Relaxed structures: Mn2SbPSe6

Biaxial strain was applied to Mn2SbPSe6 in the (0001) plane. Positive strain is tensile. Indices refer to the conventional cell of the ordered crystal (R3). The atoms and the rest of the lattice relaxed, so that the only stress is the imposed one.

Mn2SbPSe6 (R3), -2.4% biaxial strain in the (0001) plane, spin-polarized, relaxed in rVV10:
{"group": "R3", "cell": {"a": 6.402, "c": 20.294}, "sites": [["Mn", "3a", 0, 0, 0.1771], ["Mn", "3a", 0, 0, 0.8437], ["P", "3a", 0, 0, 0.5401], ["Sb", "3a", 0, 0, 0.3821], ["Se", "9b", 0.0006, 0.3312, 0.588], ["Se", "9b", 0.0629, 0.7284, 0.7644]]}

Mn2SbPSe6 (R3), -1.2% biaxial strain in the (0001) plane, spin-polarized, relaxed in rVV10:
{"group": "R3", "cell": {"a": 6.48, "c": 19.823}, "sites": [["Mn", "3a", 0, 0, 0.1753], ["Mn", "3a", 0, 0, 0.8437], ["P", "3a", 0, 0, 0.5404], ["Sb", "3a", 0, 0, 0.3918], ["Se", "9b", 0.0085, 0.3375, 0.2543], ["Se", "9b", 0.0735, 0.739, 0.762]]}

Mn2SbPSe6 (R3), +1.2% biaxial strain in the (0001) plane, spin-polarized, relaxed in rVV10:
{"group": "R3", "cell": {"a": 6.638, "c": 19.316}, "sites": [["Mn", "3a", 0, 0, 0.1575], ["Mn", "3a", 0, 0, 0.8268], ["P", "3a", 0, 0, 0.4576], ["Sb", "3a", 0, 0, 0.6026], ["Se", "9b", 0.0023, 0.5945, 0.5726], ["Se", "9b", 0.0058, 0.3476, 0.0793]]}

Mn2SbPSe6 (R3), +2.4% biaxial strain in the (0001) plane, spin-polarized, relaxed in rVV10:
{"group": "R3", "cell": {"a": 6.717, "c": 19.088}, "sites": [["Mn", "3a", 0, 0, 0.1725], ["Mn", "3a", 0, 0, 0.8418], ["P", "3a", 0, 0, 0.5434], ["Sb", "3a", 0, 0, 0.3983], ["Se", "9b", 0.0165, 0.3398, 0.2541], ["Se", "9b", 0.0732, 0.7368, 0.7606]]}

Mn2SbPSe6 (R3), +2.4% biaxial strain in the (0001) plane, other dimensions held, spin-polarized, relaxed in rVV10:
{"group": "R3", "cell": {"a": 6.717, "c": 19.554}, "sites": [["Mn", "3a", 0, 0, 0.1726], ["Mn", "3a", 0, 0, 0.8416], ["P", "3a", 0, 0, 0.5424], ["Sb", "3a", 0, 0, 0.4006], ["Se", "9b", 0.0169, 0.3411, 0.2524], ["Se", "9b", 0.073, 0.7373, 0.7618]]}
